Relaxed structures: SrCaTi2O6

Biaxial strain was applied to SrCaTi2O6 in the (001) plane. Positive strain is tensile. Indices refer to the conventional cell of the ordered crystal (Cmcm). The atoms and the rest of the lattice relaxed, so that the only stress is the imposed one.

SrCaTi2O6 (Cmcm), relaxed in PBE (VASP):
{"group": "Cmcm", "cell": {"a": 7.787, "b": 7.798, "c": 7.811}, "sites": [["Ca", "4c", 0, 0.4881, 0.75], ["O", "8e", 0.2219, 0, 0], ["O", "8f", 0, 0.2823, 0.0395], ["O", "8g", 0.21, 0.2578, 0.75], ["Sr", "4c", 0, 0.0097, 0.25], ["Ti", "8d", 0.25, 0.25, 0]]}

SrCaTi2O6 (Cmcm), -1% biaxial strain in the (001) plane, relaxed in PBE (VASP):
{"group": "Cmcm", "cell": {"a": 7.709, "b": 7.72, "c": 7.872}, "sites": [["Ca", "4c", 0, 0.4875, 0.75], ["O", "8e", 0.2173, 0, 0], ["O", "8f", 0, 0.2868, 0.0379], ["O", "8g", 0.2119, 0.2579, 0.75], ["Sr", "4c", 0, 0.0111, 0.25], ["Ti", "8d", 0.25, 0.25, 0]]}

SrCaTi2O6 (Cmcm), +1% biaxial strain in the (001) plane, relaxed in PBE (VASP):
{"group": "Cmcm", "cell": {"a": 7.865, "b": 7.876, "c": 7.756}, "sites": [["Ca", "4c", 0, 0.4886, 0.25], ["O", "8e", 0.226, 0, 0], ["O", "8f", 0, 0.2784, 0.5406], ["O", "8g", 0.2086, 0.2577, 0.25], ["Sr", "4c", 0, 0.0082, 0.75], ["Ti", "8d", 0.25, 0.25, 0]]}

SrCaTi2O6 (Cmcm), +2% biaxial strain in the (001) plane, relaxed in PBE (VASP):
{"group": "Cmcm", "cell": {"a": 7.943, "b": 7.954, "c": 7.707}, "sites": [["Ca", "4c", 0, 0.4892, 0.25], ["O", "8e", 0.2296, 0, 0], ["O", "8f", 0, 0.275, 0.5413], ["O", "8g", 0.2075, 0.2574, 0.25], ["Sr", "4c", 0, 0.0069, 0.75], ["Ti", "8d", 0.25, 0.25, 0]]}

SrCaTi2O6 (Cmcm), +2% biaxial strain in the (001) plane, other dimensions held, relaxed in PBE (VASP):
{"group": "Cmcm", "cell": {"a": 7.943, "b": 7.954, "c": 7.811}, "sites": [["Ca", "4c", 0, 0.4885, 0.25], ["O", "8e", 0.2272, 0, 0], ["O", "8f", 0, 0.2771, 0.5392], ["O", "8g", 0.21, 0.2576, 0.25], ["Sr", "4c", 0, 0.008, 0.75], ["Ti", "8d", 0.25, 0.25, 0]]}
